Relaxed structures: WMo3Se4Te4

Biaxial strain was applied to WMo3Se4Te4 in the (001) plane. Positive strain is tensile. Indices refer to the conventional cell of the ordered crystal (Pm). The atoms and the rest of the lattice relaxed, so that the only stress is the imposed one.

WMo3Se4Te4 (Pm), +0.75% biaxial strain in the (001) plane, relaxed in rev-vdW-DF2 (VASP):
{"group": "Pm", "cell": {"a": 5.961, "b": 3.445, "c": 13.583, "beta": 90.01}, "sites": [["Mo", "1a", 0.3236, 0, 0.2544], ["Mo", "1a", 0.6658, 0, 0.7399], ["Mo", "1b", 0.8456, 0.5, 0.2544], ["Se", "1a", 0.3314, 0, 0.6199], ["Se", "1b", 0.1692, 0.5, 0.1322], ["Se", "1b", 0.1693, 0.5, 0.3766], ["Se", "1b", 0.8326, 0.5, 0.6205], ["Te", "1a", 0.3318, 0, 0.8769], ["Te", "1a", 0.6664, 0, 0.1209], ["Te", "1a", 0.6666, 0, 0.3885], ["Te", "1b", 0.8326, 0.5, 0.8768], ["W", "1b", 0.1651, 0.5, 0.7388]]}

WMo3Se4Te4 (Pm), +1.5% biaxial strain in the (001) plane, relaxed in rev-vdW-DF2 (VASP):
{"group": "Pm", "cell": {"a": 6.005, "b": 3.471, "c": 13.53, "beta": 90.01}, "sites": [["Mo", "1a", 0.3231, 0, 0.2543], ["Mo", "1a", 0.6659, 0, 0.74], ["Mo", "1b", 0.8462, 0.5, 0.2544], ["Se", "1a", 0.3313, 0, 0.6202], ["Se", "1b", 0.1692, 0.5, 0.1322], ["Se", "1b", 0.1693, 0.5, 0.3765], ["Se", "1b", 0.8327, 0.5, 0.6208], ["Te", "1a", 0.3316, 0, 0.8767], ["Te", "1a", 0.6664, 0, 0.1212], ["Te", "1a", 0.6665, 0, 0.3881], ["Te", "1b", 0.8327, 0.5, 0.8767], ["W", "1b", 0.165, 0.5, 0.7388]]}

WMo3Se4Te4 (Pm), +2.25% biaxial strain in the (001) plane, relaxed in rev-vdW-DF2 (VASP):
{"group": "Pm", "cell": {"a": 6.05, "b": 3.497, "c": 13.476, "beta": 90.01}, "sites": [["Mo", "1a", 0.3223, 0, 0.2544], ["Mo", "1a", 0.6662, 0, 0.7399], ["Mo", "1b", 0.8465, 0.5, 0.2545], ["Se", "1a", 0.3314, 0, 0.6203], ["Se", "1b", 0.1691, 0.5, 0.1323], ["Se", "1b", 0.1691, 0.5, 0.3766], ["Se", "1b", 0.833, 0.5, 0.6209], ["Te", "1a", 0.3318, 0, 0.8765], ["Te", "1a", 0.6662, 0, 0.1215], ["Te", "1a", 0.6664, 0, 0.3879], ["Te", "1b", 0.8329, 0.5, 0.8765], ["W", "1b", 0.1652, 0.5, 0.7387]]}

WMo3Se4Te4 (Pm), +2.25% biaxial strain in the (001) plane, other dimensions held, relaxed in rev-vdW-DF2 (VASP):
{"group": "Pm", "cell": {"a": 6.05, "b": 3.497, "c": 13.634, "beta": 90.02}, "sites": [["Mo", "1a", 0.3227, 0, 0.2544], ["Mo", "1a", 0.6662, 0, 0.74], ["Mo", "1b", 0.8463, 0.5, 0.2545], ["Se", "1a", 0.3314, 0, 0.6217], ["Se", "1b", 0.169, 0.5, 0.1338], ["Se", "1b", 0.1693, 0.5, 0.3752], ["Se", "1b", 0.8329, 0.5, 0.6221], ["Te", "1a", 0.3319, 0, 0.875], ["Te", "1a", 0.6662, 0, 0.1228], ["Te", "1a", 0.6664, 0, 0.3867], ["Te", "1b", 0.8328, 0.5, 0.8751], ["W", "1b", 0.165, 0.5, 0.7388]]}
